Relaxed structures: WReTe4

Hydrostatic pressure was applied to WReTe4. The atoms and the lattice relaxed at each pressure.

WReTe4 (P-6m2), unstable to distortion according to a learned potential, relaxed in r2SCAN+rVV10 (VASP):
{"group": "P-6m2", "cell": {"a": 3.619, "c": 13.853}, "sites": [["Re", "1e", "2/3", "1/3", 0], ["Te", "2g", 0, 0, 0.1208], ["Te", "2i", "2/3", "1/3", 0.3722], ["W", "1b", 0, 0, 0.5]]}

WReTe4 (P-6m2), unstable to distortion according to a learned potential, relaxed in LDA (GPAW):
{"group": "P-6m2", "cell": {"a": 3.514, "c": 13.431}, "sites": [["Re", "1e", "2/3", "1/3", 0], ["Te", "2g", 0, 0, 0.1268], ["Te", "2i", "2/3", "1/3", 0.3674], ["W", "1b", 0, 0, 0.5]]}

WReTe4 (P-6m2), at 1.5 GPa, relaxed in r2SCAN+rVV10 (VASP):
{"group": "P-6m2", "cell": {"a": 3.591, "c": 13.528}, "sites": [["Re", "1e", "2/3", "1/3", 0], ["Te", "2g", 0, 0, 0.1245], ["Te", "2i", "2/3", "1/3", 0.3686], ["W", "1b", 0, 0, 0.5]]}

WReTe4 (P-6m2), at 1.5 GPa, relaxed in LDA (GPAW):
{"group": "P-6m2", "cell": {"a": 3.472, "c": 13.26}, "sites": [["Re", "1e", "2/3", "1/3", 0], ["Te", "2g", 0, 0, 0.1306], ["Te", "2i", "2/3", "1/3", 0.3647], ["W", "1b", 0, 0, 0.5]]}

WReTe4 (P-6m2), at 3 GPa, relaxed in r2SCAN+rVV10 (VASP):
{"group": "P-6m2", "cell": {"a": 3.562, "c": 13.335}, "sites": [["Re", "1e", "2/3", "1/3", 0], ["Te", "2g", 0, 0, 0.1271], ["Te", "2i", "2/3", "1/3", 0.3663], ["W", "1b", 0, 0, 0.5]]}

WReTe4 (P-6m2), at 3 GPa, relaxed in LDA (GPAW):
{"group": "P-6m2", "cell": {"a": 3.434, "c": 13.162}, "sites": [["Re", "1e", "2/3", "1/3", 0], ["Te", "2g", 0, 0, 0.1336], ["Te", "2i", "2/3", "1/3", 0.3628], ["W", "1b", 0, 0, 0.5]]}

WReTe4 (P-6m2), at 6 GPa, relaxed in r2SCAN+rVV10 (VASP):
{"group": "P-6m2", "cell": {"a": 3.505, "c": 13.117}, "sites": [["Re", "1e", "2/3", "1/3", 0], ["Te", "2g", 0, 0, 0.1313], ["Te", "2i", "2/3", "1/3", 0.3631], ["W", "1b", 0, 0, 0.5]]}

WReTe4 (P-6m2), at 6 GPa, relaxed in rev-vdW-DF2 (VASP):
{"group": "P-6m2", "cell": {"a": 3.449, "c": 13.225}, "sites": [["Re", "1e", "2/3", "1/3", 0], ["Te", "2g", 0, 0, 0.1363], ["Te", "2i", "2/3", "1/3", 0.361], ["W", "1b", 0, 0, 0.5]]}

WReTe4 (P-6m2), at 6 GPa, relaxed in LDA (GPAW):
{"group": "P-6m2", "cell": {"a": 3.377, "c": 13.025}, "sites": [["Re", "1e", "2/3", "1/3", 0], ["Te", "2g", 0, 0, 0.1376], ["Te", "2i", "2/3", "1/3", 0.3602], ["W", "1b", 0, 0, 0.5]]}
